Relaxed structures: InAl3PSb3

One point defect at a time was put into InAl3PSb3: Sb vacancy (site 2 of 3); Sb vacancy (site 3 of 3). The perfect cell has 32 atoms. Its lattice was held, and the atoms relaxed.

InAl3PSb3 (Pmm2), relaxed in r2SCAN (VASP):
{"group": "Pmm2", "cell": {"a": 4.305, "b": 4.308, "c": 12.188}, "sites": [["Al", "1a", 0, 0, 0.5277], ["Al", "1a", 0, 0, 0.9855], ["Al", "1d", 0.5, 0.5, 0.7294], ["In", "1d", 0.5, 0.5, 0.2573], ["P", "1c", 0.5, 0, 0.6287], ["Sb", "1b", 0, 0.5, 0.4014], ["Sb", "1b", 0, 0.5, 0.8574], ["Sb", "1c", 0.5, 0, 0.1126]]}

A neutral Sb vacancy (site 2 of 3) in InAl3PSb3 (Pmm2), 32-atom cell, spin-polarized, relaxed in r2SCAN (VASP) (doubtful: the cell, or its vacuum, may be too small for this result):
{"group": "Fmm2", "cell": {"a": 8.617, "b": 17.219, "c": 24.377}, "sites": [["Al", "8b", 0.25, 0.25, 0.257], ["Al", "8b", 0.25, 0.25, 0.4897], ["Al", "8c", 0, 0.1236, 0.3836], ["Al", "8c", 0, 0.1247, 0.8875], ["Al", "8d", 0.1694, 0, 0.4722], ["Al", "8d", 0.2419, 0, 0.7566], ["In", "8c", 0, 0.0859, 0.1176], ["In", "8c", 0, 0.1409, 0.6253], ["P", "16e", 0.2458, 0.1263, 0.4365], ["Sb", "4a", 0, 0, 0.3178], ["Sb", "4a", 0, 0, 0.5628], ["Sb", "4a", 0, 0, 0.8241], ["Sb", "8c", 0, 0.2297, 0.0529], ["Sb", "8c", 0, 0.2479, 0.8217], ["Sb", "16e", 0.2418, 0.1249, 0.193]]}

A neutral Sb vacancy (site 2 of 3) in InAl3PSb3 (Pmm2), 32-atom cell, spin-polarized, relaxed in PBEsol (VASP) (doubtful: the cell, or its vacuum, may be too small for this result):
{"group": "Fmm2", "cell": {"a": 8.6, "b": 17.199, "c": 24.232}, "sites": [["Al", "8b", 0.25, 0.25, 0.0103], ["Al", "8b", 0.25, 0.25, 0.2433], ["Al", "8c", 0, 0.1234, 0.116], ["Al", "8c", 0, 0.1251, 0.612], ["Al", "8d", 0.1686, 0, 0.0278], ["Al", "8d", 0.2413, 0, 0.7436], ["In", "8c", 0, 0.0853, 0.3837], ["In", "8c", 0, 0.1415, 0.8744], ["P", "16e", 0.246, 0.1265, 0.0632], ["Sb", "4a", 0, 0, 0.1822], ["Sb", "4a", 0, 0, 0.6754], ["Sb", "4a", 0, 0, 0.9361], ["Sb", "8c", 0, 0.2292, 0.4469], ["Sb", "8c", 0, 0.2478, 0.6783], ["Sb", "16e", 0.2398, 0.1248, 0.3076]]}

A neutral Sb vacancy (site 3 of 3) in InAl3PSb3 (Pmm2), 32-atom cell, spin-polarized, relaxed in r2SCAN (VASP):
{"group": "Fmm2", "cell": {"a": 8.617, "b": 17.219, "c": 24.377}, "sites": [["Al", "8b", 0.25, 0.25, 0.2622], ["Al", "8b", 0.25, 0.25, 0.4823], ["Al", "8c", 0, 0.0913, 0.8845], ["Al", "8c", 0, 0.1305, 0.3854], ["Al", "8d", 0.236, 0, 0.2534], ["Al", "8d", 0.243, 0, 0.4871], ["In", "8c", 0, 0.1258, 0.1194], ["In", "8c", 0, 0.1278, 0.6226], ["P", "16e", 0.2488, 0.1216, 0.4342], ["Sb", "4a", 0, 0, 0.048], ["Sb", "4a", 0, 0, 0.3231], ["Sb", "4a", 0, 0, 0.5535], ["Sb", "8c", 0, 0.2337, 0.8259], ["Sb", "8c", 0, 0.2487, 0.5464], ["Sb", "16e", 0.2473, 0.1282, 0.1946]]}

A neutral Sb vacancy (site 3 of 3) in InAl3PSb3 (Pmm2), 32-atom cell, spin-polarized, relaxed in PBEsol (VASP):
{"group": "Fmm2", "cell": {"a": 8.6, "b": 17.199, "c": 24.232}, "sites": [["Al", "8b", 0.25, 0.25, 0.0187], ["Al", "8b", 0.25, 0.25, 0.2373], ["Al", "8c", 0, 0.0898, 0.616], ["Al", "8c", 0, 0.1304, 0.1147], ["Al", "8d", 0.2425, 0, 0.0134], ["Al", "8d", 0.2469, 0, 0.2447], ["In", "8c", 0, 0.125, 0.3802], ["In", "8c", 0, 0.1283, 0.8775], ["P", "16e", 0.2493, 0.1213, 0.0665], ["Sb", "4a", 0, 0, 0.1777], ["Sb", "4a", 0, 0, 0.4523], ["Sb", "4a", 0, 0, 0.9462], ["Sb", "8c", 0, 0.2328, 0.6732], ["Sb", "8c", 0, 0.2491, 0.9538], ["Sb", "16e", 0.2483, 0.1279, 0.3051]]}
